Crystal record: Hf2SnN (R3m)

Hf2SnN was built from Ti2SnN (R3m) by replacing Ti by Hf.

Our DFT code relaxed the cell in r2SCAN, with our DFT code's soft PAW datasets, plane waves to 500 eV, Gaussian smearing of 0.1 eV. A copy was also relaxed with the hybrid HSE06 (our DFT code).

Computing times, on virtual CPUs of a shared AMD EPYC server
Method | k-points | One run
r2SCAN (our DFT code) | 14×14×14 | 2 min on 1 CPU
r2SCAN+D3(BJ) (our DFT code) | 14×14×14 | 65 s on 1 CPU
OFR2 (VASP) | 14×14×14 | not given
HSE06 (our DFT code) | 11×11×11 | 58 s on 8 CPUs
HSE12s (our DFT code) | 11×11×11 | 56 s on 8 CPUs
One run is the wall time to compute the 4-atom cell from scratch, at fixed geometry with those k-points, plus any analysis of its bands, orbitals and charges, which differs between methods.

The plasma energy is the unscreened one, from the bands' slopes on the Fermi surface, which was sampled on a fine grid of its own, and not on the k-mesh. It is not the plasmon's energy, which is shifted by transitions between bands. Among metals that have been measured, Drude fits to optical data mostly come within 10% of such values for simple and noble metals. They are up to about 40% lower for transition metals and their compounds, and lower still for strongly correlated ones. The mean over directions is a root mean square, and can be far from the value in any one direction: here the values in the basal plane and along c differ by a factor of up to 1.9. Spin-orbit coupling can matter with Hf: in tests on metals with 5d elements, it lowered the plasma energy by 5% typically and 17% at most. The resistivity is only the part that phonons cause in a perfect, ordered crystal, by the Boltzmann equation with harmonic phonons and no thermal expansion. In tests, half of 74 compounds measured 1.1 to 2 times r2SCAN's value, or 1.2 to 2.1 times PBEsol's, in part from their defects. A quarter measured more, carbides often several times as much, and a few about a third less than was computed. Spin-orbit coupling is left out, and can matter with Hf: in tests with Ta, W, Re, Ir and Pt, leaving it out put the resistivity 4 to 36% low. The mean over directions is the inverse of the mean conductivity, and is near a polycrystal's value. HSE06 tends to make a metal's bands too wide and its moments too large, so a GGA is often nearer to measurement.

The crystal is trigonal (R3m). Its primitive cell in JSON:
{"lattice_angstrom": [[3.2421, 0.0, 0.0], [-1.6211, -2.8078, 0.0], [0.0, 1.8718, -7.3013]], "species": ["N", "Hf", "Hf", "Sn"], "fractional": [[0.6139, 0.2278, 0.8417], [0.004, 0.008, 0.0119], [0.222, 0.4439, 0.6659], [0.4454, 0.8909, 0.3363]]}

Method | Formation energy (eV/atom) | Volume per atom (Å³) | Resistivity from phonons at 300 K (mean over directions), in μΩ cm | Drude plasma energy (mean over directions), in eV
r2SCAN | −1.088 | 16.62 | 18.4 | 5.31
HSE06 | −1.037 | 16.62 | n/a | n/a

It has no band gap in r2SCAN, and the states at the Fermi level are mainly Hf d. It has none in HSE06 or HSE12s either.

At 0 K, r2SCAN finds no imaginary vibration in a supercell of 500 atoms.